Relaxed structures: Bi4SSe5

In Bi4SSe5, every Bi atom was replaced by Sc, In or Sb. Each began in the structure of Bi4SSe5, and the atoms and the lattice relaxed within its symmetry.

Bi4SSe5 (C2/m), relaxed in HSE06:
{"group": "C2/m", "cell": {"a": 18.389, "b": 4.153, "c": 8.245, "beta": 101.68}, "sites": [["Bi", "4i", 0.012, 0.5, 0.7589], ["Bi", "4i", 0.1738, 0, 0.5813], ["S", "2c", 0, 0, 0.5], ["Se", "2a", 0, 0, 0], ["Se", "4i", 0.1586, 0.5, 0.8276], ["Se", "4i", 0.1732, 0.5, 0.3302]]}

Sc4SSe5 (C2/m), relaxed in HSE06:
{"group": "C2/m", "cell": {"a": 16.601, "b": 3.811, "c": 7.752, "beta": 103.9}, "sites": [["S", "2c", 0, 0, 0.5], ["Sc", "4i", 0.0029, 0.5, 0.7565], ["Sc", "4i", 0.1716, 0, 0.6004], ["Se", "2a", 0, 0, 0], ["Se", "4i", 0.1617, 0.5, 0.8278], ["Se", "4i", 0.1631, 0.5, 0.3469]]}

In4SSe5 (C2/m), unstable to distortion according to a learned potential, relaxed in HSE06:
{"group": "C2/m", "cell": {"a": 16.941, "b": 3.927, "c": 8.045, "beta": 106.2}, "sites": [["In", "4i", 0.0031, 0.5, 0.7611], ["In", "4i", 0.1684, 0, 0.6163], ["S", "2c", 0, 0, 0.5], ["Se", "2a", 0, 0, 0], ["Se", "4i", 0.1603, 0.5, 0.3731], ["Se", "4i", 0.164, 0.5, 0.841]]}
